Relaxed structures: FeNiB2

The outermost plane of Fe on both faces of a (010) film of FeNiB2 was replaced by Mn, Co or Pd. The film has 20 atoms in its cell. They relaxed, at the in-plane lattice that an earlier step gave it.

A (010) film of FeNiB2, about 7 Å thick (on the ordered crystal's own axes), spin-polarized, relaxed in PBEsol (GPAW):
20
Lattice="7.2643 0 0 0 2.9902 0 0 0 18.706" pbc="T T F"
Fe 4.762 1.495 6.544
B 6.818 1.495 6.493
B 0.457 0 6.564
Ni 2.541 0 6.619
B 4.178 0 7.867
Fe 1.012 1.495 7.908
B 3.107 1.495 7.855
Ni 6.219 0 7.967
B 0.531 0 9.353
Ni 2.59 0 9.353
Fe 4.612 1.495 9.353
B 6.721 1.495 9.353
Ni 6.219 0 10.739
B 4.178 0 10.839
Fe 1.012 1.495 10.798
B 3.107 1.495 10.851
B 0.457 0 12.142
Ni 2.541 0 12.087
Fe 4.762 1.495 12.162
B 6.818 1.495 12.213

A (010) film of FeNiB2, about 7 Å thick (on the ordered crystal's own axes), with Mn for the outermost Fe, spin-polarized, relaxed in PBEsol (GPAW):
20
Lattice="7.2643 0 0 0 2.9902 0 0 0 18.6689" pbc="T T F"
Mn 4.769 1.495 6.436
B 6.841 1.495 6.436
B 0.455 0 6.536
Ni 2.541 0 6.61
B 3.105 1.495 7.837
B 4.168 0 7.857
Fe 1.005 1.495 7.876
Ni 6.21 0 7.956
B 0.527 0 9.334
Ni 2.583 0 9.334
Fe 4.611 1.495 9.334
B 6.735 1.495 9.334
Ni 6.21 0 10.713
B 4.168 0 10.812
Fe 1.005 1.495 10.793
B 3.105 1.495 10.832
B 0.455 0 12.133
Ni 2.541 0 12.059
Mn 4.769 1.495 12.233
B 6.841 1.495 12.233

A (010) film of FeNiB2, about 7 Å thick (on the ordered crystal's own axes), with Co for the outermost Fe, spin-polarized, relaxed in PBEsol (GPAW):
20
Lattice="7.2643 0 0 0 2.9902 0 0 0 18.6689" pbc="T T F"
B 0.451 0 6.537
B 6.795 1.495 6.485
Ni 2.547 0 6.598
Co 4.762 1.495 6.63
B 4.185 0 7.839
B 3.092 1.495 7.84
Fe 1.011 1.495 7.88
Ni 6.234 0 7.953
B 0.539 0 9.334
Ni 2.591 0 9.334
Fe 4.622 1.495 9.334
B 6.735 1.495 9.334
Ni 6.234 0 10.716
B 4.185 0 10.83
Fe 1.011 1.495 10.789
B 3.092 1.495 10.829
Co 4.762 1.495 12.039
B 0.451 0 12.132
Ni 2.547 0 12.071
B 6.795 1.495 12.184

A (010) film of FeNiB2, about 7 Å thick (on the ordered crystal's own axes), with Pd for the outermost Fe, spin-polarized, relaxed in PBEsol (GPAW):
20
Lattice="7.2643 0 0 0 2.9902 0 0 0 18.6689" pbc="T T F"
Pd 4.817 1.495 6.289
B 6.928 1.495 6.403
B 0.459 0 6.551
Ni 2.513 0 6.617
B 3.096 1.495 7.832
B 4.147 0 7.866
Fe 0.989 1.495 7.921
Ni 6.192 0 7.953
B 0.506 0 9.334
Ni 2.576 0 9.334
Fe 4.593 1.495 9.334
B 6.686 1.495 9.334
Ni 6.192 0 10.716
Fe 0.989 1.495 10.748
B 4.147 0 10.803
B 3.096 1.495 10.837
B 0.459 0 12.118
Ni 2.513 0 12.052
B 6.928 1.495 12.266
Pd 4.817 1.495 12.38
